Tetragonal HfSi2N3 from first principles

This crystal was derived from HfTi2N3 (I4/mmm; itself made from TiN by substitution) by replacing Ti by Si.

The geometry is from PBEsol (VASP, 520 eV cutoff) under symmetry constraints. Values from the machine-learned potential MACE-MPA-0 follow a separate relaxation.

Computing times, on virtual CPUs of a shared server
Method | k-points | One run
PBEsol (VASP) | 15×15×15 | 3.2 min on 1 CPU
MACE-MPA-0 | n/a | under 1 s on 1 CPU
One run is the wall time to compute the 6-atom cell from scratch, at fixed geometry with those k-points, plus any analysis of its bands, orbitals and charges, which differs between methods.

A machine-learned potential finds that this structure, once disturbed, distorts and gains at least 468 meV per atom. The density of states is a broadened average over interpolated bands, and can be 20% or more from the value at the Fermi level itself.

Method | Formation energy (eV/atom) | Volume per atom (Å³) | Density of states at E_F (states/eV per atom)
PBEsol | −0.418 | 10.35 | 0.44
MACE-MPA-0 | −0.424 | 10.54 | n/a

It has no band gap in PBEsol. In GPAW, PBEsol gives a formation energy of −0.351 eV/atom. Local-orbital PBEsol in the program SIESTA disagrees on the formation energy, giving −0.591 eV/atom.

At 0 K, MACE-MPA-0 finds it unstable, with imaginary vibration at the zone centre (down to 390i cm⁻¹).

data_HfSi2N3
_symmetry_space_group_name_H-M 'I4/mmm'
_symmetry_Int_Tables_number 139
_cell_length_a 3.09
_cell_length_b 3.09
_cell_length_c 13.01
_cell_angle_alpha 90
_cell_angle_beta 90
_cell_angle_gamma 90
loop_
_atom_site_label
_atom_site_fract_x
_atom_site_fract_y
_atom_site_fract_z
N1 0 0 0.1784
N2 0 0 0.5
Si1 0 0 0.3227
Hf1 0 0 0